Relaxed structures: Sc2InAl3N6

In Sc2InAl3N6, every Al atom was replaced by Ga or Y. Each began in the structure of Sc2InAl3N6, and the atoms and the lattice relaxed within its symmetry.

Sc2InAl3N6 (P-3m1), relaxed in PBEsol (VASP):
{"group": "P-3m1", "cell": {"a": 3.047, "c": 14.895}, "sites": [["Al", "1a", 0, 0, 0], ["Al", "2d", "1/3", "2/3", 0.6717], ["In", "1b", 0, 0, 0.5], ["N", "2c", 0, 0, 0.2526], ["N", "2d", "1/3", "2/3", 0.4025], ["N", "2d", "1/3", "2/3", 0.9242], ["Sc", "2d", "1/3", "2/3", 0.1641]]}

Sc2InAl3N6 (P-3m1), relaxed in GAM (VASP):
{"group": "P-3m1", "cell": {"a": 3.077, "c": 15.063}, "sites": [["Al", "1a", 0, 0, 0], ["Al", "2d", "1/3", "2/3", 0.6718], ["In", "1b", 0, 0, 0.5], ["N", "2c", 0, 0, 0.2523], ["N", "2d", "1/3", "2/3", 0.4014], ["N", "2d", "1/3", "2/3", 0.9242], ["Sc", "2d", "1/3", "2/3", 0.164]]}

Sc2InGa3N6 (P-3m1), relaxed in PBEsol (VASP):
{"group": "P-3m1", "cell": {"a": 3.118, "c": 15.005}, "sites": [["Ga", "1a", 0, 0, 0], ["Ga", "2d", "1/3", "2/3", 0.6726], ["In", "1b", 0, 0, 0.5], ["N", "2c", 0, 0, 0.2489], ["N", "2d", "1/3", "2/3", 0.4054], ["N", "2d", "1/3", "2/3", 0.9212], ["Sc", "2d", "1/3", "2/3", 0.1638]]}

Sc2InGa3N6 (P-3m1), relaxed in GAM (VASP):
{"group": "P-3m1", "cell": {"a": 3.173, "c": 15.312}, "sites": [["Ga", "1a", 0, 0, 0], ["Ga", "2d", "1/3", "2/3", 0.6725], ["In", "1b", 0, 0, 0.5], ["N", "2c", 0, 0, 0.2481], ["N", "2d", "1/3", "2/3", 0.4056], ["N", "2d", "1/3", "2/3", 0.9205], ["Sc", "2d", "1/3", "2/3", 0.1638]]}

Sc2InY3N6 (P-3m1), relaxed in PBEsol (VASP):
{"group": "P-3m1", "cell": {"a": 3.337, "c": 16.116}, "sites": [["In", "1b", 0, 0, 0.5], ["N", "2c", 0, 0, 0.245], ["N", "2d", "1/3", "2/3", 0.4171], ["N", "2d", "1/3", "2/3", 0.9121], ["Sc", "2d", "1/3", "2/3", 0.1664], ["Y", "1a", 0, 0, 0], ["Y", "2d", "1/3", "2/3", 0.6669]]}

Sc2InY3N6 (P-3m1), relaxed in GAM (VASP):
{"group": "P-3m1", "cell": {"a": 3.389, "c": 16.405}, "sites": [["In", "1b", 0, 0, 0.5], ["N", "2c", 0, 0, 0.2447], ["N", "2d", "1/3", "2/3", 0.4163], ["N", "2d", "1/3", "2/3", 0.9125], ["Sc", "2d", "1/3", "2/3", 0.166], ["Y", "1a", 0, 0, 0], ["Y", "2d", "1/3", "2/3", 0.6676]]}

Sc2InGa3N6 (P-3m1), held on the lattice of Sc2InAl3N6, relaxed in r2SCAN (VASP):
{"group": "P-3m1", "cell": {"a": 3.052, "c": 14.949}, "sites": [["Ga", "1a", 0, 0, 0], ["Ga", "2d", "1/3", "2/3", 0.6719], ["In", "1b", 0, 0, 0.5], ["N", "2c", 0, 0, 0.2502], ["N", "2d", "1/3", "2/3", 0.4058], ["N", "2d", "1/3", "2/3", 0.9218], ["Sc", "2d", "1/3", "2/3", 0.1641]]}

Sc2InGa3N6 (P-3m1), held on the lattice of Sc2InAl3N6, relaxed in PBEsol (VASP):
{"group": "P-3m1", "cell": {"a": 3.047, "c": 14.895}, "sites": [["Ga", "1a", 0, 0, 0], ["Ga", "2d", "1/3", "2/3", 0.6726], ["In", "1b", 0, 0, 0.5], ["N", "2c", 0, 0, 0.2492], ["N", "2d", "1/3", "2/3", 0.4052], ["N", "2d", "1/3", "2/3", 0.9215], ["Sc", "2d", "1/3", "2/3", 0.1638]]}

Sc2InGa3N6 (P-3m1), held on the lattice of Sc2InAl3N6, relaxed in GAM (VASP):
{"group": "P-3m1", "cell": {"a": 3.077, "c": 15.062}, "sites": [["Ga", "1a", 0, 0, 0], ["Ga", "2d", "1/3", "2/3", 0.6724], ["In", "1b", 0, 0, 0.5], ["N", "2c", 0, 0, 0.2488], ["N", "2d", "1/3", "2/3", 0.4055], ["N", "2d", "1/3", "2/3", 0.9209], ["Sc", "2d", "1/3", "2/3", 0.1639]]}
